VCrB7C (Pm)

The starting structure is that of CrB4 (Pnnm), with 1/2 of the Cr replaced by V and 1/8 of the B replaced by C in one ordered arrangement.

How was it computed?
Structure relaxed by PBEsol in the program ABINIT. Relaxed separately: the machine-learned potential MACE-MPA-0.

Computing times, on virtual CPUs of a shared server
Method | k-points | One run
PBEsol (ABINIT) | 7×11×6 | 3.3 min on 8 CPUs
r2SCAN (VASP) | 7×11×6 | not given
MACE-MPA-0 | n/a | under 1 s on 1 CPU
One run is the wall time to compute the 10-atom cell from scratch, at fixed geometry with those k-points, plus any analysis of its bands, orbitals and charges, which differs between methods.

The density of states is a broadened average over interpolated bands, and can be 20% or more from the value at the Fermi level itself. The properties listed below are for a state with no moment on Cr. The formation energy's elemental references include diamond-cubic C.

What does the calculation predict?
Formation energy (eV/atom): PBEsol gives −0.240, MACE-MPA-0 gives −0.193
Volume per atom (Å³): PBEsol gives 7.27, MACE-MPA-0 gives 7.51
Bulk modulus (GPa): MACE-MPA-0 gives 295
Density of states at E_F (states/eV per atom): PBEsol gives 0.12

It has no band gap in PBEsol, and the states at the Fermi level are mainly V d, Cr d and B p.

What is known of its stability?
At 0 K, MACE-MPA-0 finds no imaginary vibration in a supercell of 80 atoms.

Where are the atoms?
data_VCrB7C
_symmetry_space_group_name_H-M 'Pm'
_symmetry_Int_Tables_number 6
_cell_length_a 4.724
_cell_length_b 2.821
_cell_length_c 5.458
_cell_angle_alpha 90
_cell_angle_beta 90.58
_cell_angle_gamma 90
loop_
_atom_site_label
_atom_site_fract_x
_atom_site_fract_y
_atom_site_fract_z
B1 0.6795 0.5 0.8522
B2 0.3218 0.5 0.1429
B3 0.1562 0 0.6365
B4 0.8328 0 0.3688
B5 0.7176 0.5 0.1722
B6 0.2845 0.5 0.8288
B7 0.2157 0 0.3224
C1 0.7847 0 0.6751
V1 0.5037 0.5 0.5023
Cr1 0.0035 0 0.999